Relaxed structures: Sr2RuNbO6

Films of Sr2RuNbO6 with (100) faces were cut to different thicknesses. Each has the bulk's composition, and bare surfaces. The in-plane lattice was held at the bulk's, and all atoms relaxed.

The (100) surface of Sr2RuNbO6 (I4/m), 5.6 Å film, spin-polarized, relaxed in PBEsol:
20
Lattice="7.9452 0 0 0 5.5724 0 0 0 18.2409" pbc="T T F"
O 0 3.75 6.59
O 3.973 1.087 6.847
Sr 2.034 5.159 7.461
Sr 5.911 5.159 7.461
O 0 0.652 8.052
Nb 0 2.648 8.056
Ru 3.973 2.332 8.164
O 1.962 2.551 8.182
O 5.983 2.551 8.182
O 3.973 4.377 8.771
O 0 3.982 9.47
O 2.011 0.235 10.059
O 5.934 0.235 10.059
Ru 0 0.454 10.077
Nb 3.973 0.139 10.185
O 3.973 2.134 10.189
Sr 1.938 3.2 10.78
Sr 6.007 3.2 10.78
O 0 1.699 11.394
O 3.973 4.609 11.65

The (100) surface of Sr2RuNbO6 (I4/m), 8.4 Å film, spin-polarized, relaxed in PBEsol:
30
Lattice="7.9452 0 0 0 5.5724 0 0 0 21.0271" pbc="T T F"
O 3.973 1.119 6.623
O 0 4.462 6.771
Sr 2.036 0.024 7.71
Sr 5.909 0.024 7.71
Ru 3.973 2.622 7.7
O 1.946 2.7 7.726
O 5.999 2.7 7.726
Nb 0 2.948 7.848
O 0 1.121 8.792
O 3.973 4.364 8.916
O 3.973 1.644 9.389
O 0 3.863 9.475
Ru 0 0 10.514
O 2.005 0 10.514
Nb 3.973 0 10.514
O 5.94 0 10.514
Sr 2.047 2.786 10.514
Sr 5.899 2.786 10.514
O 0 1.709 11.552
O 3.973 3.929 11.638
O 3.973 1.208 12.111
O 0 4.452 12.235
Nb 0 2.625 13.179
O 1.946 2.873 13.301
O 5.999 2.873 13.301
Ru 3.973 2.951 13.327
Sr 2.036 5.548 13.317
Sr 5.909 5.548 13.317
O 0 1.111 14.256
O 3.973 4.453 14.404

The (100) surface of Sr2RuNbO6 (I4/m), 11.1 Å film, spin-polarized, relaxed in PBEsol:
40
Lattice="7.9452 0 0 0 5.5724 0 0 0 23.8133" pbc="T T F"
O 3.973 1.119 6.634
O 0 4.501 6.786
Sr 2.033 0.047 7.734
Sr 5.912 0.047 7.734
Ru 3.973 2.623 7.701
O 1.942 2.7 7.711
O 6.003 2.7 7.711
Nb 0 2.968 7.835
O 0 1.173 8.846
O 3.973 4.375 8.881
O 3.973 1.655 9.397
O 0 3.887 9.458
Ru 0 0.014 10.51
Nb 3.973 5.515 10.512
O 2.005 5.566 10.494
O 5.94 5.566 10.494
Sr 2.009 2.731 10.553
Sr 5.936 2.731 10.553
O 0 1.61 11.732
O 3.973 3.964 11.683
O 3.973 1.176 12.082
O 0 4.394 12.131
Sr 1.964 0.055 13.26
Sr 5.982 0.055 13.26
Nb 0 2.843 13.302
O 1.968 2.793 13.319
Ru 3.973 2.773 13.304
O 5.977 2.793 13.319
O 0 1.131 14.416
O 3.973 4.472 14.355
O 0 3.983 14.933
O 3.973 1.613 14.968
Nb 3.973 5.391 15.979
O 2.03 0.086 16.102
O 5.915 0.086 16.102
Ru 0 0.163 16.112
Sr 1.939 2.74 16.079
Sr 6.006 2.74 16.079
O 3.973 3.857 17.027
O 0 1.667 17.18
